Relaxed structures: NaAu2

One point defect at a time was put into strained NaAu2: Au-on-Na antisite; Au vacancy. The perfect cell has 24 atoms. Its lattice was held, and the atoms relaxed.

NaAu2 (I41/amd), under -0.5% of biaxial strain in the (001) plane, relaxed in PBE:
{"group": "I4_1/amd", "origin": 2, "cell": {"a": 5.587, "c": 7.989}, "sites": [["Au", "8c", 0, 0, 0], ["Na", "4b", 0, 0.25, 0.375]]}

A neutral Au-on-Na antisite in NaAu2 (I41/amd), under -0.5% of biaxial strain in the (001) plane, 24-atom cell, relaxed in PBE:
{"group": "I-42m", "cell": {"a": 7.901, "c": 15.978}, "sites": [["Au", "2a", 0, 0, 0], ["Au", "8i", 0.1247, 0.1247, 0.313], ["Au", "8i", 0.1251, 0.1251, 0.8121], ["Au", "16j", 0.1244, 0.3739, 0.9376], ["Na", "2b", 0, 0, 0.5], ["Na", "4d", 0, 0.5, 0.25], ["Na", "8i", 0.2419, 0.2419, 0.1203]]}

A neutral Au vacancy in NaAu2 (I41/amd), under -0.5% of biaxial strain in the (001) plane, 24-atom cell, relaxed in PBE:
{"group": "C2/m", "cell": {"a": 11.173, "b": 11.173, "c": 9.749, "beta": 124.96}, "sites": [["Au", "2a", 0, 0, 0], ["Au", "4f", 0.25, 0.25, 0.5], ["Au", "4h", 0, 0.2402, 0.5], ["Au", "4i", 0.2432, 0.5, 0.9955], ["Au", "8j", 0.0004, 0.3776, 0.2517], ["Au", "8j", 0.0036, 0.1266, 0.7565], ["Na", "4i", 0.1884, 0.5, 0.626], ["Na", "4i", 0.19, 0, 0.6263], ["Na", "8j", 0.1863, 0.2524, 0.1233]]}
